Relaxed structures: MgHgSi2P4

In MgHgSi2P4, a fraction x of the Si atoms was replaced by Ge. Every composition used one cell of 8 atoms with 2 of these sites, and the atoms and the lattice relaxed.

MgHgSi2P4 (I-4), relaxed in HSE06 (our DFT code):
{"group": "I-4", "cell": {"a": 5.667, "c": 10.428}, "sites": [["Hg", "2d", 0, 0.5, 0.75], ["Mg", "2a", 0, 0, 0], ["P", "8g", 0.2065, 0.253, 0.3768], ["Si", "2b", 0, 0, 0.5], ["Si", "2c", 0, 0.5, 0.25]]}

MgHgSi2P4 (I-4), relaxed in AM05 (SIESTA):
{"group": "I-4", "cell": {"a": 5.658, "c": 10.455}, "sites": [["Hg", "2d", 0, 0.5, 0.75], ["Mg", "2a", 0, 0, 0], ["P", "8g", 0.2091, 0.2511, 0.3759], ["Si", "2b", 0, 0, 0.5], ["Si", "2c", 0, 0.5, 0.25]]}

MgHgSiGeP4 (I-4), relaxed in PBEsol (our DFT code):
{"group": "I-4", "cell": {"a": 5.671, "c": 10.627}, "sites": [["Ge", "2b", 0, 0, 0.5], ["Hg", "2d", 0, 0.5, 0.75], ["Mg", "2a", 0, 0, 0], ["P", "8g", 0.2147, 0.2582, 0.3731], ["Si", "2c", 0, 0.5, 0.25]]}

MgHgSiGeP4 (I-4), relaxed in r2SCAN (our DFT code):
{"group": "I-4", "cell": {"a": 5.698, "c": 10.633}, "sites": [["Ge", "2b", 0, 0, 0.5], ["Hg", "2d", 0, 0.5, 0.75], ["Mg", "2a", 0, 0, 0], ["P", "8g", 0.2127, 0.2593, 0.3737], ["Si", "2c", 0, 0.5, 0.25]]}

MgHgSiGeP4 (I-4), relaxed in AM05 (SIESTA):
{"group": "I-4", "cell": {"a": 5.683, "c": 10.698}, "sites": [["Ge", "2b", 0, 0, 0.5], ["Hg", "2d", 0, 0.5, 0.75], ["Mg", "2a", 0, 0, 0], ["P", "8g", 0.2162, 0.2577, 0.3723], ["Si", "2c", 0, 0.5, 0.25]]}

MgHgGe2P4 (I-4), relaxed in AM05 (SIESTA):
{"group": "I-4", "cell": {"a": 5.732, "c": 10.85}, "sites": [["Ge", "2b", 0, 0, 0.5], ["Ge", "2c", 0, 0.5, 0.25], ["Hg", "2d", 0, 0.5, 0.75], ["Mg", "2a", 0, 0, 0], ["P", "8g", 0.2235, 0.2506, 0.3756]]}
